Computed properties of Ag5AuIn2 (C222)

This crystal was derived from Au3In (Immm; itself made from Au by substitution) by replacing 83.3% of the Au by Ag in an ordered pattern.

We optimised the atoms and lattice with plane-wave PBEsol in VASP, keeping the symmetry. For comparison we relaxed it with the machine-learned potential PET-OMat-S.

Computing times, on virtual CPUs of a shared server
Method | k-points | One run
PBEsol (VASP) | 8×8×7 | 2.7 min on 2 CPUs
r2SCAN (VASP) | 8×8×7 | 4.3 min on 6 CPUs
PET-OMat-S | n/a | under 1 s on 1 CPU
One run is the wall time to compute the 8-atom cell from scratch, at fixed geometry with those k-points, plus any analysis of its bands, orbitals and charges, which differs between methods.

The density of states is a broadened average over interpolated bands, and can be 20% or more from the value at the Fermi level itself. The k-mesh alone can make changes of about 3% in the density of states, so its trend here is hardly resolved.

data_Ag5AuIn2
_symmetry_space_group_name_H-M 'C222'
_symmetry_Int_Tables_number 21
_cell_length_a 5.815
_cell_length_b 8.37
_cell_length_c 5.833
_cell_angle_alpha 90
_cell_angle_beta 90
_cell_angle_gamma 90
loop_
_atom_site_label
_atom_site_fract_x
_atom_site_fract_y
_atom_site_fract_z
In1 0.25 0.25 0.254
Ag1 0.25 0.75 0.2455
Ag2 0 0 0.5
Ag3 0 0.5 0
Au1 0 0.5 0.5
Ag4 0 0 0

Property | PBEsol | PET-OMat-S
Formation energy (eV/atom) | −0.092 | −0.083
Volume per atom (Å³) | 17.74 | 19.02
Bulk modulus (GPa) | n/a | 80
Density of states within 0.4 eV of E_F (states/eV per atom) | 0.29 | n/a

It has no band gap in PBEsol.

At 0 K, PET-OMat-S finds no imaginary vibration in a supercell of 64 atoms. Its PBEsol energy of mixing from Au3In and Ag3In in the I4/mmm structure is −15 meV/atom.